Relaxed structures: Se

Shear strain was applied to pure Se between [11-20] and [1-100]. The strain is the decrease of the right angle between them, in hundredths of a radian. Only the atoms relaxed in the strained cells.

Se (P3121), +1.5% shear strain between [11-20] and [1-100], relaxed in PBE+D3(BJ) (VASP):
3
Lattice="2.0562 3.5309 0 2.0034 -3.5005 0 0 0 -5.1356" pbc="T T T"
Se 0.504 -0.872 -3.422
Se 2.506 -2.627 -1.711
Se 3.052 0.029 -0.003

Se (P3121), +3% shear strain between [11-20] and [1-100], relaxed in PBE+D3(BJ) (VASP):
3
Lattice="2.0825 3.5462 0 1.9771 -3.4853 0 0 0 -5.1356" pbc="T T T"
Se 0.504 -0.872 -3.421
Se 2.48 -2.612 -1.709
Se 3.052 0.059 -0.005

Se (P3121), +4.5% shear strain between [11-20] and [1-100], relaxed in PBE+D3(BJ) (VASP):
3
Lattice="2.1089 3.5614 0 1.9507 -3.47 0 0 0 -5.1356" pbc="T T T"
Se 0.503 -0.872 -3.42
Se 2.454 -2.596 -1.708
Se 3.053 0.089 -0.008
